Relaxed structures: BaLaMn2S5

One point defect at a time was put into BaLaMn2S5: S vacancy (site 1 of 2); S-on-Mn antisite; La vacancy. The perfect cell has 36 atoms. Its lattice was held, and the atoms relaxed.

BaLaMn2S5 (P4/mmm), spin-polarized, not the ground state, relaxed in r2SCAN+rVV10:
{"group": "P4/mmm", "cell": {"a": 4.759, "c": 9.052}, "sites": [["Ba", "1a", 0, 0, 0], ["La", "1b", 0, 0, 0.5], ["Mn", "2h", 0.5, 0.5, 0.2597], ["S", "1c", 0.5, 0.5, 0], ["S", "4i", 0, 0.5, 0.3019]]}

A neutral S vacancy (site 1 of 2) in BaLaMn2S5 (P4/mmm), 36-atom cell, spin-polarized, not the ground state, relaxed in r2SCAN:
{"group": "I4/mmm", "cell": {"a": 9.541, "c": 18.306}, "sites": [["Ba", "8h", 0.2396, 0.2396, 0], ["La", "8f", 0.25, 0.25, 0.25], ["Mn", "4e", 0, 0, 0.132], ["Mn", "4e", 0, 0, 0.3551], ["Mn", "8g", 0, 0.5, 0.1288], ["S", "2a", 0, 0, 0], ["S", "4c", 0, 0.5, 0], ["S", "16n", 0, 0.2428, 0.3571], ["S", "16n", 0, 0.2529, 0.1567]]}

A neutral S vacancy (site 1 of 2) in BaLaMn2S5 (P4/mmm), 36-atom cell, spin-polarized, not the ground state, relaxed in PBEsol:
{"group": "I4/mmm", "cell": {"a": 9.354, "c": 17.628}, "sites": [["Ba", "8h", 0.2385, 0.2385, 0], ["La", "8f", 0.25, 0.25, 0.25], ["Mn", "4e", 0, 0, 0.1369], ["Mn", "4e", 0, 0, 0.3487], ["Mn", "8g", 0, 0.5, 0.1307], ["S", "2a", 0, 0, 0], ["S", "4c", 0, 0.5, 0], ["S", "16n", 0, 0.2458, 0.357], ["S", "16n", 0, 0.2512, 0.1502]]}

A neutral S vacancy (site 1 of 2) in BaLaMn2S5 (P4/mmm), 36-atom cell, spin-polarized, not the ground state, relaxed in r2SCAN+rVV10:
{"group": "I4/mmm", "cell": {"a": 9.519, "c": 18.103}, "sites": [["Ba", "8h", 0.2399, 0.2399, 0], ["La", "8f", 0.25, 0.25, 0.25], ["Mn", "4e", 0, 0, 0.1327], ["Mn", "4e", 0, 0, 0.3552], ["Mn", "8g", 0, 0.5, 0.1297], ["S", "2a", 0, 0, 0], ["S", "4c", 0, 0.5, 0], ["S", "16n", 0, 0.2431, 0.3577], ["S", "16n", 0, 0.2527, 0.1561]]}

A neutral S-on-Mn antisite in BaLaMn2S5 (P4/mmm), 36-atom cell, spin-polarized, not the ground state, relaxed in r2SCAN:
{"group": "I4mm", "cell": {"a": 9.541, "c": 18.306}, "sites": [["Ba", "8c", 0.2457, 0.2457, 0.2514], ["La", "8c", 0.233, 0.233, 0.4941], ["Mn", "2a", 0, 0, 0.1185], ["Mn", "2a", 0, 0, 0.6162], ["Mn", "2a", 0, 0, 0.8742], ["Mn", "4b", 0, 0.5, 0.1215], ["Mn", "4b", 0, 0.5, 0.374], ["S", "2a", 0, 0, 0.2398], ["S", "2a", 0, 0, 0.4935], ["S", "2a", 0, 0, 0.7459], ["S", "4b", 0, 0.5, 0.2479], ["S", "8d", 0, 0.2505, 0.0926], ["S", "8d", 0, 0.2513, 0.8999], ["S", "8d", 0, 0.2579, 0.6052], ["S", "8d", 0, 0.2646, 0.3881]]}

A neutral S-on-Mn antisite in BaLaMn2S5 (P4/mmm), 36-atom cell, spin-polarized, not the ground state, relaxed in PBEsol:
{"group": "I4mm", "cell": {"a": 9.354, "c": 17.628}, "sites": [["Ba", "8c", 0.2465, 0.2465, 0.2501], ["La", "8c", 0.2344, 0.2344, 0.4945], ["Mn", "2a", 0, 0, 0.1202], ["Mn", "2a", 0, 0, 0.6138], ["Mn", "2a", 0, 0, 0.8756], ["Mn", "4b", 0, 0.5, 0.12], ["Mn", "4b", 0, 0.5, 0.3747], ["S", "2a", 0, 0, 0.2432], ["S", "2a", 0, 0, 0.4895], ["S", "2a", 0, 0, 0.7466], ["S", "4b", 0, 0.5, 0.2477], ["S", "8d", 0, 0.2502, 0.0943], ["S", "8d", 0, 0.2509, 0.899], ["S", "8d", 0, 0.2565, 0.6074], ["S", "8d", 0, 0.2625, 0.3862]]}

A neutral S-on-Mn antisite in BaLaMn2S5 (P4/mmm), 36-atom cell, spin-polarized, not the ground state, relaxed in r2SCAN+rVV10:
{"group": "I4mm", "cell": {"a": 9.519, "c": 18.103}, "sites": [["Ba", "8c", 0.246, 0.246, 0.2506], ["La", "8c", 0.2333, 0.2333, 0.4941], ["Mn", "2a", 0, 0, 0.119], ["Mn", "2a", 0, 0, 0.6158], ["Mn", "2a", 0, 0, 0.8753], ["Mn", "4b", 0, 0.5, 0.1207], ["Mn", "4b", 0, 0.5, 0.3746], ["S", "2a", 0, 0, 0.2413], ["S", "2a", 0, 0, 0.4921], ["S", "2a", 0, 0, 0.7461], ["S", "4b", 0, 0.5, 0.2479], ["S", "8d", 0, 0.2505, 0.0934], ["S", "8d", 0, 0.2515, 0.8996], ["S", "8d", 0, 0.2575, 0.6058], ["S", "8d", 0, 0.2639, 0.3875]]}

A neutral La vacancy in BaLaMn2S5 (P4/mmm), 36-atom cell, spin-polarized, not the ground state, relaxed in r2SCAN:
{"group": "I4/mmm", "cell": {"a": 9.541, "c": 18.306}, "sites": [["Ba", "4d", 0, 0.5, 0.25], ["Ba", "4e", 0, 0, 0.23], ["La", "2b", 0, 0, 0.5], ["La", "4c", 0, 0.5, 0], ["Mn", "16m", 0.2485, 0.2485, 0.1225], ["S", "8f", 0.25, 0.25, 0.25], ["S", "16n", 0, 0.2476, 0.4022], ["S", "16n", 0, 0.2619, 0.1078]]}

A neutral La vacancy in BaLaMn2S5 (P4/mmm), 36-atom cell, spin-polarized, not the ground state, relaxed in PBEsol:
{"group": "I4/mmm", "cell": {"a": 9.354, "c": 17.628}, "sites": [["Ba", "4d", 0, 0.5, 0.25], ["Ba", "4e", 0, 0, 0.2359], ["La", "2b", 0, 0, 0.5], ["La", "4c", 0, 0.5, 0], ["Mn", "16m", 0.2476, 0.2476, 0.1212], ["S", "8f", 0.25, 0.25, 0.25], ["S", "16n", 0, 0.2478, 0.3995], ["S", "16n", 0, 0.2586, 0.1071]]}

A neutral La vacancy in BaLaMn2S5 (P4/mmm), 36-atom cell, spin-polarized, not the ground state, relaxed in r2SCAN+rVV10:
{"group": "I4/mmm", "cell": {"a": 9.519, "c": 18.103}, "sites": [["Ba", "4d", 0, 0.5, 0.25], ["Ba", "4e", 0, 0, 0.2344], ["La", "2b", 0, 0, 0.5], ["La", "4c", 0, 0.5, 0], ["Mn", "16m", 0.2478, 0.2478, 0.1216], ["S", "8f", 0.25, 0.25, 0.25], ["S", "16n", 0, 0.2476, 0.4011], ["S", "16n", 0, 0.2603, 0.107]]}
